Relaxed structures: Sn3CGe2

A uniaxial stress strained Sn3CGe2 along [001]. Positive strain is tensile. Indices refer to the conventional cell of the ordered crystal (P-4m2). The atoms and the rest of the lattice relaxed, so that the only stress is the imposed one.

Sn3CGe2 (P-4m2), -0.75% uniaxial strain along [001], relaxed in r2SCAN (VASP):
{"group": "P-4m2", "cell": {"a": 4.078, "c": 17.313}, "sites": [["C", "2f", 0.5, 0.5, 0.1576], ["Ge", "1a", 0, 0, 0], ["Ge", "1c", 0.5, 0.5, 0.5], ["Ge", "2e", 0, 0, 0.3156], ["Sn", "2g", 0, 0.5, 0.2229], ["Sn", "2g", 0, 0.5, 0.5927], ["Sn", "2g", 0, 0.5, 0.9084]]}

Sn3CGe2 (P-4m2), -0.75% uniaxial strain along [001], relaxed in PBEsol (GPAW):
{"group": "P-4m2", "cell": {"a": 4.054, "c": 17.307}, "sites": [["C", "2f", 0.5, 0.5, 0.157], ["Ge", "1a", 0, 0, 0], ["Ge", "1c", 0.5, 0.5, 0.5], ["Ge", "2e", 0, 0, 0.3147], ["Sn", "2g", 0, 0.5, 0.2208], ["Sn", "2g", 0, 0.5, 0.5934], ["Sn", "2g", 0, 0.5, 0.9081]]}

Sn3CGe2 (P-4m2), +0.75% uniaxial strain along [001], relaxed in r2SCAN (VASP):
{"group": "P-4m2", "cell": {"a": 4.059, "c": 17.575}, "sites": [["C", "2f", 0.5, 0.5, 0.1576], ["Ge", "1a", 0, 0, 0], ["Ge", "1c", 0.5, 0.5, 0.5], ["Ge", "2e", 0, 0, 0.3158], ["Sn", "2g", 0, 0.5, 0.223], ["Sn", "2g", 0, 0.5, 0.5927], ["Sn", "2g", 0, 0.5, 0.9085]]}

Sn3CGe2 (P-4m2), +0.75% uniaxial strain along [001], relaxed in PBEsol (GPAW):
{"group": "P-4m2", "cell": {"a": 4.034, "c": 17.568}, "sites": [["C", "2f", 0.5, 0.5, 0.1569], ["Ge", "1a", 0, 0, 0], ["Ge", "1c", 0.5, 0.5, 0.5], ["Ge", "2e", 0, 0, 0.3149], ["Sn", "2g", 0, 0.5, 0.2209], ["Sn", "2g", 0, 0.5, 0.5933], ["Sn", "2g", 0, 0.5, 0.9083]]}

Sn3CGe2 (P-4m2), +1.5% uniaxial strain along [001], relaxed in r2SCAN (VASP):
{"group": "P-4m2", "cell": {"a": 4.05, "c": 17.706}, "sites": [["C", "2f", 0.5, 0.5, 0.1576], ["Ge", "1a", 0, 0, 0], ["Ge", "1c", 0.5, 0.5, 0.5], ["Ge", "2e", 0, 0, 0.3159], ["Sn", "2g", 0, 0.5, 0.223], ["Sn", "2g", 0, 0.5, 0.5926], ["Sn", "2g", 0, 0.5, 0.9086]]}

Sn3CGe2 (P-4m2), +1.5% uniaxial strain along [001], relaxed in PBEsol (GPAW):
{"group": "P-4m2", "cell": {"a": 4.024, "c": 17.699}, "sites": [["C", "2f", 0.5, 0.5, 0.1569], ["Ge", "1a", 0, 0, 0], ["Ge", "1c", 0.5, 0.5, 0.5], ["Ge", "2e", 0, 0, 0.315], ["Sn", "2g", 0, 0.5, 0.2209], ["Sn", "2g", 0, 0.5, 0.5933], ["Sn", "2g", 0, 0.5, 0.9083]]}

Sn3CGe2 (P-4m2), +1.5% uniaxial strain along [001], other dimensions held, relaxed in r2SCAN (VASP):
{"group": "P-4m2", "cell": {"a": 4.069, "c": 17.706}, "sites": [["C", "2f", 0.5, 0.5, 0.1576], ["Ge", "1a", 0, 0, 0], ["Ge", "1c", 0.5, 0.5, 0.5], ["Ge", "2e", 0, 0, 0.3159], ["Sn", "2g", 0, 0.5, 0.2231], ["Sn", "2g", 0, 0.5, 0.5926], ["Sn", "2g", 0, 0.5, 0.9086]]}

Sn3CGe2 (P-4m2), +1.5% uniaxial strain along [001], other dimensions held, relaxed in PBEsol (GPAW):
{"group": "P-4m2", "cell": {"a": 4.044, "c": 17.699}, "sites": [["C", "2f", 0.5, 0.5, 0.1569], ["Ge", "1a", 0, 0, 0], ["Ge", "1c", 0.5, 0.5, 0.5], ["Ge", "2e", 0, 0, 0.315], ["Sn", "2g", 0, 0.5, 0.221], ["Sn", "2g", 0, 0.5, 0.5933], ["Sn", "2g", 0, 0.5, 0.9084]]}
